Triclinic V2S3O9 from first principles

The starting structure is that of Sc2Se3O9 (P63/m), with Sc replaced by V, and Se replaced by S.

VASP relaxed the atoms and the lattice in PBE+U, with PBE PAW potentials (O, S, V_pv), a 520 eV cutoff, Gaussian smearing of 0.05 eV, U = 3.25 eV on V d and 3×3×3 k-points along the computed cell's own vectors. r2SCAN was run once at that geometry, with no U, from the same starting spins. The spins are collinear and spin–orbit coupling is left out, so no moment has an orbital part. An atom's moment is the part within a sphere round it, so the atoms' moments needn't add up to the cell's. In a test, such moments on V to Ni lay typically 0.2 to 0.4 μB from measured ordered moments. In a test, a search of spin orders like the one below ended with antiparallel spins for three in four known antiferromagnets, and with parallel ones for seven in eight ferromagnets.

Computing times, on virtual CPUs of a shared Intel Xeon server
Method | k-points | Work | Runs | Total CPU time
PBE+U (VASP) | 3×3×3 | 1 cell of 28 atoms, relaxed | 21 | 14 h
r2SCAN (VASP) | 3×3×3 | 1 cell of 28 atoms, fixed geometry | 1 | 2.1 h
A total includes any relaxation, mostly from another method's geometry, and further runs for band edges, spin states, other properties or references, whose cells and meshes can differ.

The relaxed crystal lies within 0.1 Å of the higher symmetry P-1. In a test of crystals so near a higher symmetry, about one in twenty had stopped over 1 meV per atom short of its minimum. The PBE+U formation energy is against the pure elements, each relaxed by the same method but with no U on V. It includes the fitted corrections of Wang et al. (2021) that the Materials Project uses: −0.687 eV for each O and −1.700 eV for each V. In a test on known compounds, such values lay typically 0.05 eV per atom from measured enthalpies, and over 0.18 in one case of ten. It doesn't show whether the crystal is stable against other compounds.

The crystal is triclinic (P1). Its 28-atom cell in fractional coordinates:
a, b, c = 8.021, 8.025, 7.422 Å; α, β, γ = 89.82°, 90.68°, 120°
O 0.1514 0.7247 0.9202
O 0.4242 0.1539 0.4202
O 0.724 0.5678 0.4153
O 0.2628 0.423 0.9138
O 0.5675 0.8394 0.913
O 0.8387 0.2645 0.4125
O 0.847 0.2754 0.0789
O 0.5772 0.8454 0.5793
O 0.2779 0.4317 0.5806
O 0.7341 0.5755 0.0813
O 0.5078 0.3818 0.7546
O 0.125 0.5079 0.2521
O 0.3833 0.8751 0.2517
O 0.6179 0.1249 0.7479
O 0.8754 0.4917 0.7449
O 0.492 0.6171 0.2431
O 0.1632 0.7351 0.5867
O 0.4288 0.1606 0.0867
S 0.3239 0.0408 0.2487
S 0.0408 0.7163 0.7473
S 0.7164 0.6747 0.2485
S 0.2829 0.3242 0.7483
S 0.6755 0.9579 0.7512
S 0.9588 0.2828 0.2501
V 0.6645 0.3304 0.5524
V 0.3295 0.6639 0.0521
V 0.3365 0.6691 0.4458
V 0.6683 0.3351 0.9459

Spin moments in μB, in the same order of atoms:
PBE+U: −0.01 −0.01 −0.01 −0.01 0.00 0.00 0.01 0.01 0.01 0.01 0.01 0.01 0.00 0.00 −0.01 −0.01 0.00 0.00 0.00 0.00 0.00 0.00 0.00 0.00 1.89 1.89 −1.89 −1.89
r2SCAN: −0.01 −0.01 0.00 0.00 0.00 0.00 0.01 0.01 0.01 0.01 0.02 0.01 0.00 0.00 −0.01 −0.01 0.00 0.00 0.00 0.00 0.00 0.00 0.00 0.00 1.83 1.83 −1.83 −1.83

Net spin moment of the 28-atom cell: PBE+U gives 0.00 μB, r2SCAN gives 0.00 μB
Formation energy: PBE+U gives −1.945 eV/atom
Volume: PBE+U gives 14.77 Å³ per atom

In PBE+U the state given has antiparallel spins that cancel, and a gap at the computed k-points. Its spins started with sizes of 3 μB on V. The crystal was first relaxed from a start with parallel spins, and two other patterns of signs were then tried at that geometry. The lower lay 26 meV per atom of V below the first state, so it was relaxed in its turn and was taken further. The first had parallel spins, with a net moment of 8.00 μB for this cell. An order that wasn't tried may lie lower. While the symmetry was kept, the lowest of these states had partly filled d levels and no gap. So it was relaxed again with no symmetry, which lets the d orbitals fill otherwise. That lowered it by 80 meV per atom, and gave the structure and values here. The orders weren't compared again. Any distortions of under 0.02 Å were then averaged out. The crystal started in the space group P63/m and ended in P1. That change may belong to this one state at 0 K, and need not be seen in a sample.